Relaxed structures: Ta2MoWN2

In Ta2MoWN2, every Mo atom was replaced by Al, Ti or Cr. Each began in the structure of Ta2MoWN2, and the atoms and the lattice relaxed within its symmetry.

Ta2MoWN2 (P21/m), relaxed in r2SCAN (VASP):
{"group": "P2_1/m", "cell": {"a": 6.167, "b": 3.083, "c": 7.848, "beta": 90.0}, "sites": [["Mo", "2e", 0.1248, 0.75, 0.5984], ["N", "2e", 0.1249, 0.75, 0.8773], ["N", "2e", 0.3749, 0.25, 0.1224], ["Ta", "2e", 0.1245, 0.75, 0.1665], ["Ta", "2e", 0.3744, 0.25, 0.8335], ["W", "2e", 0.3746, 0.25, 0.4023]]}

Ta2MoWN2 (P21/m), relaxed in PBEsol (VASP):
{"group": "P2_1/m", "cell": {"a": 6.142, "b": 3.071, "c": 7.778, "beta": 90.0}, "sites": [["Mo", "2e", 0.1246, 0.75, 0.4015], ["N", "2e", 0.1249, 0.75, 0.1241], ["N", "2e", 0.3749, 0.25, 0.8764], ["Ta", "2e", 0.1243, 0.75, 0.8359], ["Ta", "2e", 0.3742, 0.25, 0.1641], ["W", "2e", 0.3744, 0.25, 0.5978]]}

Ta2AlWN2 (P21/m), relaxed in PBEsol (VASP):
{"group": "P2_1/m", "cell": {"a": 5.939, "b": 3.102, "c": 7.917, "beta": 90.55}, "sites": [["Al", "2e", 0.1282, 0.75, 0.4029], ["N", "2e", 0.1304, 0.75, 0.1131], ["N", "2e", 0.3734, 0.25, 0.8789], ["Ta", "2e", 0.119, 0.75, 0.8373], ["Ta", "2e", 0.3773, 0.25, 0.1671], ["W", "2e", 0.374, 0.25, 0.604]]}

Ta2TiWN2 (P21/m), relaxed in PBEsol (VASP):
{"group": "P2_1/m", "cell": {"a": 6.193, "b": 3.085, "c": 7.698, "beta": 90.5}, "sites": [["N", "2e", 0.1258, 0.75, 0.1297], ["N", "2e", 0.3729, 0.25, 0.8788], ["Ta", "2e", 0.1236, 0.75, 0.8366], ["Ta", "2e", 0.3793, 0.25, 0.1661], ["Ti", "2e", 0.1297, 0.75, 0.4084], ["W", "2e", 0.3784, 0.25, 0.5981]]}

Ta2CrWN2 (P21/m), relaxed in PBEsol (VASP):
{"group": "P2_1/m", "cell": {"a": 6.067, "b": 3.039, "c": 7.551, "beta": 90.32}, "sites": [["Cr", "2e", 0.1193, 0.75, 0.4048], ["N", "2e", 0.1262, 0.75, 0.1335], ["N", "2e", 0.3739, 0.25, 0.8754], ["Ta", "2e", 0.1204, 0.75, 0.8314], ["Ta", "2e", 0.3727, 0.25, 0.1714], ["W", "2e", 0.3644, 0.25, 0.5902]]}
